Computed properties of Nb3MoCo8 (P-4m2)

Nb3MoCo8 was modelled from NbCo2 (Fd-3m) by replacing 25% of the Nb by Mo in an ordered pattern.

We optimised the atoms and lattice with plane-wave PBE, keeping the symmetry. We then ran r2SCAN on the result. For comparison we relaxed it with the machine-learned potential MACE-MPA-0.

Computing times, on virtual CPUs of a shared Intel Xeon (Granite Rapids) server
Method | k-points | One run
PBE | 7×7×5 | 1.7 min on 6 CPUs
r2SCAN | 7×7×5 | 6.9 min on 2 CPUs
MACE-MPA-0 | n/a | under 1 s on 1 CPU
One run is the wall time to compute the 12-atom cell from scratch, at fixed geometry with those k-points, plus any analysis of its bands, orbitals and charges, which differs between methods.

The density of states is a broadened average over interpolated bands, and can be 20% or more from the value at the Fermi level itself. The spins were started parallel, and another order may lie lower.

data_Nb3MoCo8
_symmetry_space_group_name_H-M 'P-4m2'
_symmetry_Int_Tables_number 115
_cell_length_a 4.743
_cell_length_b 4.743
_cell_length_c 6.707
_cell_angle_alpha 90
_cell_angle_beta 90
_cell_angle_gamma 90
loop_
_atom_site_label
_atom_site_fract_x
_atom_site_fract_y
_atom_site_fract_z
Co1 0.2489 0 0.375
Co2 0.5 0.2485 0.1256
Mo1 0 0 0
Nb1 0.5 0.5 0.5
Nb2 0 0.5 0.2373

At 0 K, MACE-MPA-0 finds no imaginary vibration in a supercell of 48 atoms.

Formation energy (eV/atom): PBE gives −0.113, MACE-MPA-0 gives −0.110
Spin moment per atom (μB): PBE gives 0.32, r2SCAN gives 1.16
Volume per atom (Å³): PBE gives 12.57, MACE-MPA-0 gives 12.60
Bulk modulus (GPa): MACE-MPA-0 gives 227
Density of states within 0.4 eV of E_F (states/eV per atom): PBE gives 1.61, r2SCAN gives 1.02

It has no band gap in PBE, and the states at the Fermi level are mainly Co d.